Relaxed structures: Mo

In pure Mo, one Mo atom in 32 was replaced by Nb, Hf or W. All runs used one cell of 32 atoms, in which the atoms and the lattice relaxed.

Nb substituting for Mo in Mo (Im-3m), 1 in 32, relaxed in LDA (Quantum ESPRESSO):
{"group": "Fm-3m", "cell": {"a": 12.454}, "sites": [["Mo", "4b", 0, 0, 0.5], ["Mo", "8c", 0.25, 0.25, 0.25], ["Mo", "24d", 0, 0.25, 0.25], ["Mo", "24e", 0, 0, 0.2506], ["Mo", "32f", 0.1247, 0.1247, 0.3753], ["Mo", "32f", 0.1258, 0.1258, 0.1258], ["Nb", "4a", 0, 0, 0]]}

Hf substituting for Mo in Mo (Im-3m), 1 in 32, relaxed in LDA (Quantum ESPRESSO):
{"group": "Fm-3m", "cell": {"a": 12.47}, "sites": [["Hf", "4a", 0, 0, 0], ["Mo", "4b", 0, 0, 0.5], ["Mo", "8c", 0.25, 0.25, 0.25], ["Mo", "24d", 0, 0.25, 0.25], ["Mo", "24e", 0, 0, 0.2508], ["Mo", "32f", 0.1244, 0.1244, 0.3756], ["Mo", "32f", 0.1271, 0.1271, 0.1271]]}

W substituting for Mo in Mo (Im-3m), 1 in 32, relaxed in LDA (Quantum ESPRESSO):
{"group": "Fm-3m", "cell": {"a": 12.442}, "sites": [["Mo", "4b", 0, 0, 0.5], ["Mo", "8c", 0.25, 0.25, 0.25], ["Mo", "24d", 0, 0.25, 0.25], ["Mo", "24e", 0, 0, 0.25], ["Mo", "32f", 0.125, 0.125, 0.375], ["Mo", "32f", 0.1251, 0.1251, 0.1251], ["W", "4a", 0, 0, 0]]}
